SrCa2Zn2 (I4/mmm)

The starting structure is a calculated one from the Alexandria database (agm002914775).

How was it computed?
The geometry is from r2SCAN (our DFT code, 500 eV cutoff) under symmetry constraints. Values from PBEsol (our DFT code), the machine-learned potential MACE-MPA-0 and the hybrid HSE06 (our DFT code) follow a separate relaxation.

Computing times, on virtual CPUs of a shared AMD EPYC server
Method | k-points | One run
r2SCAN (our DFT code) | 8×8×8 | 35 s on 1 CPU
r2SCAN (VASP) | 8×8×8 | not given
PBEsol (our DFT code) | 8×8×8 | 27 s on 1 CPU
OFR2 (VASP) | 8×8×8 | not given
r2SCAN (our DFT code, second run) | 8×8×8 | 28 s on 1 CPU
HSE06 (our DFT code) | 8×8×8 | 28 s on 8 CPUs
MACE-MPA-0 | n/a | under 1 s on 1 CPU
One run is the wall time to compute the 5-atom cell from scratch, at fixed geometry with those k-points, plus any analysis of its bands, orbitals and charges, which differs between methods.

HSE06 tends to make a metal's bands too wide and its moments too large, so a GGA is often nearer to measurement. The density of states is a broadened average over interpolated bands, and can be 20% or more from the value at the Fermi level itself.

Where are the atoms?
The crystal is tetragonal (I4/mmm). Its primitive cell in fractional coordinates:
a, b, c = 4.97, 4.97, 7.311 Å; α, β, γ = 109.87°, 70.13°, 90°
Ca 0.75 0.75 0.5
Ca 0.25 0.25 0.5
Zn 0.4039 0.5961 0.1922
Zn 0.5961 0.4039 0.8078
Sr 0 0 0

What is known of its stability?
At 0 K, MACE-MPA-0 finds no imaginary vibration in a supercell of 40 atoms.

What does the calculation predict?
Formation energy (eV/atom): r2SCAN gives −0.102, PBEsol gives −0.076, MACE-MPA-0 gives −0.134, HSE06 gives −0.070
Bulk modulus (GPa): MACE-MPA-0 gives 24, HSE06 gives 24
Density of states within 0.4 eV of E_F (states/eV per atom): r2SCAN gives 0.88, PBEsol gives 0.96, HSE06 gives 0.75